Relaxed structures: Sr6Sn2O

In Sr6Sn2O, a fraction x of the Sr atoms was replaced by Mg. Every composition used one cell of 9 atoms with 6 of these sites, and the atoms and the lattice relaxed.

Sr5MgSn2O (Cm), relaxed in r2SCAN:
{"group": "Cm", "cell": {"a": 12.229, "b": 7.527, "c": 5.981, "beta": 95.9}, "sites": [["Mg", "2a", 0.3705, 0.5, 0.2033], ["O", "2a", 0.4925, 0.5, 0.9914], ["Sn", "2a", 0.1546, 0.5, 0.7848], ["Sn", "2a", 0.3372, 0, 0.2464], ["Sr", "2a", 0.1516, 0, 0.7898], ["Sr", "4b", 0.098, 0.2621, 0.2554], ["Sr", "4b", 0.3988, 0.2564, 0.7368]]}

Sr3Mg3Sn2O (P1), relaxed in r2SCAN:
9
Lattice="7.0011 0.3461 0.4972 -3.2039 5.8984 -0.5284 0.4054 -0.266 5.7027" pbc="T T T"
Mg -1.96 4.727 0.62
Sr 1.782 5.121 1.323
Sn 3.662 2.323 1.43
Sr 0.025 1.964 1.535
Mg 4.301 4.333 4.087
Sr 2.513 0.885 4.351
Sn 0.463 3.625 4.37
Mg 6.057 1.075 5.027
O 4.17 5.839 5.616

SrMg5Sn2O (Cm), relaxed in r2SCAN:
{"group": "Cm", "cell": {"a": 11.574, "b": 6.415, "c": 5.234, "beta": 92.2}, "sites": [["Mg", "2a", 0.3311, 0.5, 0.7476], ["Mg", "4b", 0.0653, 0.2437, 0.7568], ["Mg", "4b", 0.4308, 0.2673, 0.241], ["O", "2a", 0.4869, 0.5, 0.9879], ["Sn", "2a", 0.1612, 0.5, 0.2502], ["Sn", "2a", 0.3458, 0, 0.7661], ["Sr", "2a", 0.1828, 0, 0.2529]]}

Mg6Sn2O (P-3m1), relaxed in r2SCAN:
{"group": "P-3m1", "cell": {"a": 6.185, "c": 5.168}, "sites": [["Mg", "6i", 0.1622, 0.3244, 0.2462], ["O", "1a", 0, 0, 0], ["Sn", "2d", "1/3", "2/3", 0.7407]]}
